Relaxed structures: NdCuAl3

Films of NdCuAl3 with (100) faces were cut to different thicknesses. Each has the bulk's composition, and bare surfaces. The in-plane lattice was held at the bulk's, and all atoms relaxed.

NdCuAl3 (I4mm), spin-polarized, relaxed in PBEsol:
{"group": "I4mm", "cell": {"a": 4.183, "c": 10.598}, "sites": [["Al", "2a", 0, 0, 0.4081], ["Al", "4b", 0, 0.5, 0.2495], ["Cu", "2a", 0, 0, 0.6315], ["Nd", "2a", 0, 0, 0.0011]]}

The (100) surface of NdCuAl3 (I4mm), 4.2 Å film, spin-polarized, relaxed in PBEsol:
10
Lattice="10.5978 0 0 0 4.1834 0 0 0 15.0917" pbc="T T F"
Al 9.57 2.092 6.3
Al 7.926 0 6.476
Cu 1.385 2.092 6.567
Al 2.716 0 6.656
Nd 5.318 2.092 6.736
Nd 0.02 0 8.356
Al 8.015 2.092 8.436
Cu 6.684 0 8.525
Al 2.627 2.092 8.615
Al 4.271 0 8.792

The (100) surface of NdCuAl3 (I4mm), 6.3 Å film, spin-polarized, relaxed in PBEsol:
15
Lattice="10.5978 0 0 0 4.1834 0 0 0 17.1835" pbc="T T F"
Al 9.505 2.092 6.377
Al 7.889 0 6.469
Nd 5.38 2.092 6.473
Al 2.653 0 6.634
Cu 1.326 2.092 6.658
Al 4.438 0 8.592
Cu 6.751 0 8.592
Nd 10.567 0 8.592
Al 2.794 2.092 8.592
Al 7.988 2.092 8.592
Al 2.653 0 10.549
Cu 1.326 2.092 10.526
Al 7.889 0 10.714
Nd 5.38 2.092 10.711
Al 9.505 2.092 10.806
